Triclinic Al6N2P2SbAs from first principles

This crystal was modelled from Al3NPSb (Cm; itself made from AlP by substitution) by replacing 50% of the Sb by As in an ordered pattern.

How was it computed?
Our DFT code relaxed the cell in r2SCAN, with our DFT code's soft PAW datasets, plane waves to 500 eV, Gaussian smearing of 0.1 eV. A copy was also relaxed with PBEsol (our DFT code).

Computing times, on virtual CPUs of a shared AMD EPYC server
Method | k-points | One run
r2SCAN (our DFT code) | 5×6×6 | 2.3 min on 1 CPU
PBEsol (our DFT code) | 5×6×6 | 1.9 min on 1 CPU
MS-B86bl (VASP) | 5×6×6 | not given
LAK (VASP) | 5×6×6 | not given
HSE06 (VASP) | 6×6×6 | not given
One run is the wall time to compute the 12-atom cell from scratch, at fixed geometry with those k-points, plus any analysis of its bands, orbitals and charges, which differs between methods. HSE06 (VASP) takes its exact exchange from every second k-point along each axis.

The formation energy's elemental references include orthorhombic P. The density of states is a broadened average over interpolated bands, and can be 20% or more from the value at the Fermi level itself.

Where are the atoms?
data_Al6N2P2SbAs
_symmetry_space_group_name_H-M 'P1'
_symmetry_Int_Tables_number 1
_cell_length_a 6.348
_cell_length_b 6.351
_cell_length_c 6.458
_cell_angle_alpha 60.57
_cell_angle_beta 80.94
_cell_angle_gamma 71.25
loop_
_atom_site_label
_atom_site_fract_x
_atom_site_fract_y
_atom_site_fract_z
N1 0.6262 0.1282 0.9883
N2 0.123 0.6259 0
Al1 0.9645 0.9737 0.9752
Al2 0.4658 0.4742 0.9904
Al3 0.0065 0.6329 0.7437
Al4 0.5129 0.1547 0.7172
Al5 0.5418 0.8792 0.2823
Al6 0.0196 0.3973 0.2905
P1 0.6221 0.7838 0.6779
P2 0.1241 0.2837 0.6771
As1 0.6225 0.461 0.3249
Sb1 0.121 0.9554 0.3325

What does the calculation predict?
Formation energy (eV/atom): r2SCAN gives −0.674, PBEsol gives −0.550
Volume per atom (Å³): r2SCAN gives 17.90, PBEsol gives 17.75
Bulk modulus (GPa): PBEsol gives 95
Density of states within 0.4 eV of E_F (states/eV per atom): r2SCAN gives 0.05, PBEsol gives 0.10

It has no band gap in r2SCAN.

What is known of its stability?
At 0 K, r2SCAN finds no imaginary vibration at the zone centre. Its r2SCAN energy of mixing from Al3NPSb and Al3NPAs in the Cm structure is +11 meV/atom.